Relaxed structures: CuCdSi

In CuCdSi, every Cu atom was replaced by Zn, Pd or Au. Each began in the structure of CuCdSi, and the atoms and the lattice relaxed within its symmetry.

ZnCdSi (Fmmm), held on the lattice of CuCdSi, relaxed in PBEsol (VASP):
{"group": "Fmmm", "cell": {"a": 5.04, "b": 8.202, "c": 9.148}, "sites": [["Cd", "8h", 0, 0.1615, 0], ["Si", "8i", 0, 0, 0.3641], ["Zn", "8f", 0.25, 0.25, 0.25]]}
